Relaxed structures: WTaAg2

In WTaAg2 at 3 GPa, every W atom was replaced by Co, Nb or Ru. Each began in the structure of WTaAg2, and the atoms and the lattice relaxed at 3 GPa within its symmetry.

CoTaAg2 (Imm2), at 3 GPa, relaxed in PBEsol:
{"group": "Imm2", "cell": {"a": 3.458, "b": 4.323, "c": 7.991}, "sites": [["Ag", "2a", 0, 0, 0.4861], ["Ag", "2b", 0, 0.5, 0.253], ["Co", "2b", 0, 0.5, 0.7343], ["Ta", "2a", 0, 0, 0.0267]]}

NbTaAg2 (Imm2), at 3 GPa, relaxed in PBEsol:
{"group": "Imm2", "cell": {"a": 2.821, "b": 5.019, "c": 9.653}, "sites": [["Ag", "2a", 0, 0, 0.5046], ["Ag", "2b", 0, 0.5, 0.2488], ["Nb", "2b", 0, 0.5, 0.7454], ["Ta", "2a", 0, 0, 0.0013]]}

RuTaAg2 (Imm2), at 3 GPa, relaxed in PBEsol:
{"group": "Imm2", "cell": {"a": 3.946, "b": 4.07, "c": 7.709}, "sites": [["Ag", "2a", 0, 0, 0.4985], ["Ag", "2b", 0, 0.5, 0.251], ["Ru", "2b", 0, 0.5, 0.7446], ["Ta", "2a", 0, 0, 0.0059]]}
